Crystal record: BiInMn2O6 (R3)

The starting structure is that of InSbNi2O6 (R3), with Ni replaced by Mn, and Sb replaced by Bi.

VASP relaxed the atoms and the lattice in PBE+U, with PBE PAW potentials (O, Mn_pv, In_d, Bi), a 520 eV cutoff, Gaussian smearing of 0.05 eV, U = 3.9 eV on Mn d and 5×5×5 k-points along the computed cell's own vectors. r2SCAN was run once at that geometry, with no U, from the same starting spins. The spins are collinear and spin–orbit coupling is left out, so no moment has an orbital part. An atom's moment is the part within a sphere round it, so the atoms' moments needn't add up to the cell's. In a test, such moments on V to Ni lay typically 0.2 to 0.4 μB from measured ordered moments. In a test, a search of spin orders like the one below ended with antiparallel spins for three in four known antiferromagnets, and with parallel ones for seven in eight ferromagnets.

Computing times, on virtual CPUs of a shared Intel Xeon server
Method | k-points | Work | Runs | Total CPU time
PBE+U (VASP) | 5×5×5 | 1 cell of 10 atoms, relaxed | 5 | 47 min
r2SCAN (VASP) | 5×5×5 | 1 cell of 10 atoms, fixed geometry | 1 | 7.9 min
A total includes any relaxation, mostly from another method's geometry, and further runs for band edges, spin states, other properties or references, whose cells and meshes can differ.

The PBE+U formation energy is against the pure elements, each relaxed by the same method but with no U on Mn. It includes the fitted corrections of Wang et al. (2021) that the Materials Project uses: −0.687 eV for each O and −1.668 eV for each Mn. In a test on known compounds, such values lay typically 0.05 eV per atom from measured enthalpies, and over 0.18 in one case of ten. It doesn't show whether the crystal is stable against other compounds.

The crystal is trigonal, R3 (No. 146, hexagonal axes), with a = 5.485 Å, c = 14.300 Å. These and the sites are of the conventional cell, and the computed one has 10 atoms.

Element | Site | Position | Spin moment in PBE+U (μB) | Spin moment in r2SCAN (μB)
O | 9b | 0.0821, 0.3305, 0.0956 | −0.06 | 0.00
O | 9b | 0.0329, 0.6403, 0.2568 | −0.04 | 0.01
Mn | 3a | 0, 0, 0.9936 | 4.43 | 4.28
Mn | 3a | 0, 0, 0.5005 | 3.57 | 3.36
In | 3a | 0, 0, 0.2071 | 0.03 | 0.03
Bi | 3a | 0, 0, 0.7180 | 0.02 | 0.02

Net spin moment of the 10-atom cell: PBE+U gives 8.00 μB, r2SCAN gives 7.99 μB
Formation energy: PBE+U gives −1.862 eV/atom
Volume: PBE+U gives 12.42 Å³ per atom

In PBE+U the state given has parallel spins, and a gap at the computed k-points. Its spins started with sizes of 5 μB on Mn. The crystal was first relaxed from a start with parallel spins, and two other patterns of signs were then tried at that geometry. The first state is the one given. The nearest other had antiparallel spins that cancel, and lay 61 meV per atom of Mn above it. An order that wasn't tried may lie lower. The relaxation kept the symmetry of the atoms and their starting spins. Any distortions of under 0.02 Å were then averaged out.